Relaxed structures: TaSn2S2Se4

In TaSn2S2Se4, every Sn atom was replaced by Ti or Hf. Each began in the structure of TaSn2S2Se4, and the atoms and the lattice relaxed within its symmetry.

TaSn2S2Se4 (Cm), relaxed in rVV10 (our DFT code):
{"group": "Cm", "cell": {"a": 6.73, "b": 11.533, "c": 6.05, "beta": 90.15}, "sites": [["S", "4b", 0.1579, 0.1587, 0.244], ["Se", "2a", 0.1747, 0.5, 0.2657], ["Se", "2a", 0.2958, 0, 0.7431], ["Se", "4b", 0.3503, 0.3502, 0.7457], ["Sn", "4b", 0.0012, 0.3337, 0.9743], ["Ta", "2a", 0.0107, 0, 0.0631]]}

TaSn2S2Se4 (Cm), relaxed in LDA (VASP):
{"group": "Cm", "cell": {"a": 6.515, "b": 11.2, "c": 5.876, "beta": 90.08}, "sites": [["S", "4b", 0.1617, 0.1616, 0.2437], ["Se", "2a", 0.1715, 0.5, 0.2676], ["Se", "2a", 0.2971, 0, 0.7415], ["Se", "4b", 0.3501, 0.3506, 0.7442], ["Sn", "4b", 0.4997, 0.1668, 0.9773], ["Ta", "2a", 0.0083, 0, 0.0606]]}

TaSn2S2Se4 (Cm), relaxed in vdW-DF3-opt1 (Quantum ESPRESSO):
{"group": "Cm", "cell": {"a": 6.586, "b": 11.313, "c": 5.995, "beta": 90.02}, "sites": [["S", "4b", 0.1602, 0.1607, 0.7578], ["Se", "2a", 0.1723, 0.5, 0.7355], ["Se", "2a", 0.2967, 0, 0.2562], ["Se", "4b", 0.3508, 0.3507, 0.2532], ["Sn", "4b", 0.0001, 0.3334, 0.0234], ["Ta", "2a", 0.009, 0, 0.9394]]}

TaSn2S2Se4 (Cm), relaxed in HSE06+D3(BJ) (our DFT code):
{"group": "Cm", "cell": {"a": 6.485, "b": 11.14, "c": 5.852, "beta": 90.13}, "sites": [["S", "4b", 0.1616, 0.1622, 0.7553], ["Se", "2a", 0.1697, 0.5, 0.7334], ["Se", "2a", 0.3034, 0, 0.2597], ["Se", "4b", 0.3479, 0.3474, 0.2562], ["Sn", "4b", 0.4995, 0.1668, 0.0189], ["Ta", "2a", 0.009, 0, 0.9461]]}

TaTi2S2Se4 (Cm), relaxed in rVV10 (our DFT code):
{"group": "Cm", "cell": {"a": 6.098, "b": 10.558, "c": 6.087, "beta": 90.2}, "sites": [["S", "4b", 0.1685, 0.1676, 0.2401], ["Se", "2a", 0.1649, 0.5, 0.269], ["Se", "2a", 0.3368, 0, 0.7412], ["Se", "4b", 0.3305, 0.3328, 0.7411], ["Ta", "2a", 0.0046, 0, 0.0121], ["Ti", "4b", 0.4978, 0.1689, 0.0076]]}

TaTi2S2Se4 (Cm), relaxed in HSE06+D3(BJ) (our DFT code):
{"group": "Cm", "cell": {"a": 5.909, "b": 10.231, "c": 5.804, "beta": 90.23}, "sites": [["S", "4b", 0.1693, 0.1683, 0.2503], ["Se", "2a", 0.164, 0.5, 0.2773], ["Se", "2a", 0.3376, 0, 0.7329], ["Se", "4b", 0.3301, 0.3318, 0.7326], ["Ta", "2a", 0.0035, 0, 0.0096], ["Ti", "4b", 0.498, 0.1685, 0.0072]]}

TaHf2S2Se4 (Cm), relaxed in r2SCAN+D3(BJ) (our DFT code):
{"group": "Cm", "cell": {"a": 6.256, "b": 10.815, "c": 6.134, "beta": 90.27}, "sites": [["Hf", "4b", 0.4979, 0.1682, 0.9912], ["S", "4b", 0.1615, 0.1622, 0.7605], ["Se", "2a", 0.1744, 0.5, 0.7322], ["Se", "2a", 0.3299, 0, 0.2571], ["Se", "4b", 0.337, 0.337, 0.2563], ["Ta", "2a", 0.003, 0, 0.9945]]}

TaHf2S2Se4 (Cm), relaxed in rVV10 (our DFT code):
{"group": "Cm", "cell": {"a": 6.335, "b": 10.948, "c": 6.141, "beta": 90.28}, "sites": [["Hf", "4b", 0.4977, 0.1683, 0.9903], ["S", "4b", 0.1617, 0.1623, 0.7573], ["Se", "2a", 0.1743, 0.5, 0.7273], ["Se", "2a", 0.3303, 0, 0.2616], ["Se", "4b", 0.3369, 0.3368, 0.2609], ["Ta", "2a", 0.003, 0, 0.9943]]}

TaHf2S2Se4 (Cm), relaxed in LDA (VASP):
{"group": "Cm", "cell": {"a": 6.121, "b": 10.58, "c": 5.931, "beta": 90.21}, "sites": [["Hf", "4b", 0.4978, 0.1683, 0.9908], ["S", "4b", 0.1622, 0.1625, 0.7492], ["Se", "2a", 0.1742, 0.5, 0.7205], ["Se", "2a", 0.3307, 0, 0.2688], ["Se", "4b", 0.3361, 0.3365, 0.2682], ["Ta", "2a", 0.0029, 0, 0.9943]]}

TaHf2S2Se4 (Cm), relaxed in vdW-DF3-opt1 (Quantum ESPRESSO):
{"group": "Cm", "cell": {"a": 6.202, "b": 10.719, "c": 6.066, "beta": 90.22}, "sites": [["Hf", "4b", 0.4979, 0.1682, 0.9911], ["S", "4b", 0.1621, 0.1624, 0.7544], ["Se", "2a", 0.1741, 0.5, 0.7258], ["Se", "2a", 0.3302, 0, 0.2634], ["Se", "4b", 0.3364, 0.3367, 0.2628], ["Ta", "2a", 0.0028, 0, 0.9941]]}

TaHf2S2Se4 (Cm), relaxed in HSE06+D3(BJ) (our DFT code):
{"group": "Cm", "cell": {"a": 6.163, "b": 10.652, "c": 5.902, "beta": 90.29}, "sites": [["Hf", "4b", 0.498, 0.1681, 0.9909], ["S", "4b", 0.1611, 0.1618, 0.748], ["Se", "2a", 0.1752, 0.5, 0.7201], ["Se", "2a", 0.3294, 0, 0.2694], ["Se", "4b", 0.3373, 0.3368, 0.2687], ["Ta", "2a", 0.0025, 0, 0.9953]]}

TaTi2S2Se4 (Cm), held on the lattice of TaSn2S2Se4, spin-polarized, relaxed in r2SCAN+D3(BJ) (our DFT code):
{"group": "Cm", "cell": {"a": 6.563, "b": 11.285, "c": 6.096, "beta": 90.17}, "sites": [["S", "4b", 0.1604, 0.1653, 0.7806], ["Se", "2a", 0.1673, 0.5, 0.7616], ["Se", "2a", 0.3296, 0, 0.2377], ["Se", "4b", 0.3309, 0.3359, 0.2329], ["Ta", "2a", 0.0189, 0, 0.9729], ["Ti", "4b", 0.0008, 0.3303, 0.0005]]}

TaTi2S2Se4 (Cm), held on the lattice of TaSn2S2Se4, spin-polarized, relaxed in rVV10 (our DFT code):
{"group": "Cm", "cell": {"a": 6.73, "b": 11.533, "c": 6.05, "beta": 90.14}, "sites": [["S", "4b", 0.1607, 0.1651, 0.2219], ["Se", "2a", 0.1695, 0.5, 0.2427], ["Se", "2a", 0.3283, 0, 0.7602], ["Se", "4b", 0.3287, 0.3353, 0.7635], ["Ta", "2a", 0.0181, 0, 0.0389], ["Ti", "4b", 0.0027, 0.3308, 0.9937]]}

TaTi2S2Se4 (Cm), held on the lattice of TaSn2S2Se4, spin-polarized, relaxed in HSE06+D3(BJ) (our DFT code):
{"group": "Cm", "cell": {"a": 6.485, "b": 11.141, "c": 5.852, "beta": 90.14}, "sites": [["S", "4b", 0.1595, 0.1657, 0.7696], ["Se", "2a", 0.1672, 0.5, 0.7544], ["Se", "2a", 0.331, 0, 0.2545], ["Se", "4b", 0.3291, 0.336, 0.2409], ["Ta", "2a", 0.029, 0, 0.9831], ["Ti", "4b", 0.4978, 0.1698, 0.9935]]}
